Relaxed structures: SnCuO2

In SnCuO2, one Cu atom in 8 was replaced by Li, In or Sb. All runs used one cell of 32 atoms, in which the atoms and the lattice relaxed.

Li substituting for Cu in SnCuO2 (P4mm), 1 in 8, relaxed in rVV10:
{"group": "I4mm", "cell": {"a": 10.99, "c": 8.382}, "sites": [["Cu", "2a", 0, 0, 0.9253], ["Cu", "4b", 0, 0.5, 0.4364], ["Cu", "8c", 0.2494, 0.2494, 0.9391], ["Li", "2a", 0, 0, 0.4103], ["O", "8c", 0.126, 0.126, 0.9746], ["O", "8c", 0.1278, 0.1278, 0.4738], ["O", "16e", 0.1242, 0.3753, 0.9768], ["Sn", "8d", 0, 0.2427, 0.6134], ["Sn", "8d", 0, 0.25, 0.1185]]}

In substituting for Cu in SnCuO2 (P4mm), 1 in 8, relaxed in rVV10:
{"group": "I4mm", "cell": {"a": 10.987, "c": 8.679}, "sites": [["Cu", "2a", 0, 0, 0.3445], ["Cu", "4b", 0, 0.5, 0.3016], ["Cu", "8c", 0.2481, 0.2481, 0.8111], ["In", "2a", 0, 0, 0.8815], ["O", "8c", 0.1264, 0.1264, 0.7606], ["O", "8c", 0.1268, 0.1268, 0.2949], ["O", "16e", 0.1235, 0.3743, 0.2651], ["Sn", "8d", 0, 0.241, 0.1479], ["Sn", "8d", 0, 0.2503, 0.6231]]}

Sb substituting for Cu in SnCuO2 (P4mm), 1 in 8, relaxed in rVV10:
{"group": "I4mm", "cell": {"a": 10.961, "c": 8.818}, "sites": [["Cu", "2a", 0, 0, 0.9158], ["Cu", "4b", 0, 0.5, 0.4397], ["Cu", "8c", 0.2475, 0.2475, 0.4368], ["O", "8c", 0.122, 0.122, 0.4952], ["O", "8c", 0.1263, 0.1263, 0.961], ["O", "16e", 0.1246, 0.3745, 0.4793], ["Sb", "2a", 0, 0, 0.3785], ["Sn", "8d", 0, 0.2454, 0.1025], ["Sn", "8d", 0, 0.2571, 0.6274]]}
